Computed properties of CdSnSe (R3m)

CdSnSe was built from HgSnSe (R3m) by replacing Hg by Cd.

How was it computed?
Structure relaxed by PBEsol in the program GPAW. Relaxed separately: the machine-learned potential SevenNet-0 and r2SCAN (VASP).

Computing times, on virtual CPUs of a shared AMD EPYC server
Method | k-points | One run
PBEsol (GPAW) | 8×8×8 | 4 min on 2 CPUs
MVS (VASP) | 8×8×8 | not given
r2SCAN (VASP) | 8×8×8 | not given
HSE06 (VASP) | 5×5×5 | not given
RPA@r2SCAN (VASP) | n/a | not given
SevenNet-0 | n/a | under 1 s on 1 CPU
One run is the wall time to compute the 3-atom cell from scratch, at fixed geometry with those k-points, plus any analysis of its bands, orbitals and charges, which differs between methods. The RPA's time for a cell covers about twenty starts of its program, on the primitive cell and several k-meshes, which count as one run.

A machine-learned potential finds that this structure, once disturbed, distorts and gains at least 127 meV per atom.

What does the calculation predict?
Formation energy (eV/atom): PBEsol gives 0.020, SevenNet-0 gives −0.142, r2SCAN gives −0.025
Volume per atom (Å³): PBEsol gives 29.67, SevenNet-0 gives 30.62, r2SCAN gives 33.93
Bulk modulus (GPa): SevenNet-0 gives 24

It has no band gap in PBEsol.

What is known of its stability?
At 0 K, SevenNet-0 finds it unstable, with imaginary vibration in a supercell of 12 atoms (down to 40i cm⁻¹). The RPA's numerical error is about 5 meV per atom in a crystal with a clear gap and 15 in one without, or at times three times that, so it doesn't resolve smaller differences. In RPA@r2SCAN (VASP), at the PBEsol geometry and so with some strain energy, this crystal's formation energy from the elements is −0.003 eV/atom.

Where are the atoms?
data_CdSnSe
_symmetry_space_group_name_H-M 'R3m'
_symmetry_Int_Tables_number 160
_cell_length_a 3.62
_cell_length_b 3.62
_cell_length_c 23.523
_cell_angle_alpha 90
_cell_angle_beta 90
_cell_angle_gamma 120
loop_
_atom_site_label
_atom_site_fract_x
_atom_site_fract_y
_atom_site_fract_z
Se1 0 0 0.876
Sn1 0 0 0.137
Cd1 0 0 0.998